Relaxed structures: MgHf3N4

In MgHf3N4, every Mg atom was replaced by Cu or Cd. Each began in the structure of MgHf3N4, and the atoms and the lattice relaxed within its symmetry.

MgHf3N4 (Pm-3m), relaxed in HSE12s (our DFT code):
{"group": "Pm-3m", "cell": {"a": 4.475}, "sites": [["Hf", "3c", 0, 0.5, 0.5], ["Mg", "1a", 0, 0, 0], ["N", "1b", 0.5, 0.5, 0.5], ["N", "3d", 0, 0, 0.5]]}

CuHf3N4 (Pm-3m), relaxed in r2SCAN (our DFT code):
{"group": "Pm-3m", "cell": {"a": 4.474}, "sites": [["Cu", "1a", 0, 0, 0], ["Hf", "3c", 0, 0.5, 0.5], ["N", "1b", 0.5, 0.5, 0.5], ["N", "3d", 0, 0, 0.5]]}

CuHf3N4 (Pm-3m), relaxed in OFR2 (VASP):
{"group": "Pm-3m", "cell": {"a": 4.451}, "sites": [["Cu", "1a", 0, 0, 0], ["Hf", "3c", 0, 0.5, 0.5], ["N", "1b", 0.5, 0.5, 0.5], ["N", "3d", 0, 0, 0.5]]}

CuHf3N4 (Pm-3m), relaxed in HSE06 (our DFT code):
{"group": "Pm-3m", "cell": {"a": 4.478}, "sites": [["Cu", "1a", 0, 0, 0], ["Hf", "3c", 0, 0.5, 0.5], ["N", "1b", 0.5, 0.5, 0.5], ["N", "3d", 0, 0, 0.5]]}

CuHf3N4 (Pm-3m), relaxed in HSE12s (our DFT code):
{"group": "Pm-3m", "cell": {"a": 4.473}, "sites": [["Cu", "1a", 0, 0, 0], ["Hf", "3c", 0, 0.5, 0.5], ["N", "1b", 0.5, 0.5, 0.5], ["N", "3d", 0, 0, 0.5]]}

CdHf3N4 (Pm-3m), relaxed in OFR2 (VASP):
{"group": "Pm-3m", "cell": {"a": 4.552}, "sites": [["Cd", "1a", 0, 0, 0], ["Hf", "3c", 0, 0.5, 0.5], ["N", "1b", 0.5, 0.5, 0.5], ["N", "3d", 0, 0, 0.5]]}

CdHf3N4 (Pm-3m), relaxed in HSE12s (our DFT code):
{"group": "Pm-3m", "cell": {"a": 4.561}, "sites": [["Cd", "1a", 0, 0, 0], ["Hf", "3c", 0, 0.5, 0.5], ["N", "1b", 0.5, 0.5, 0.5], ["N", "3d", 0, 0, 0.5]]}
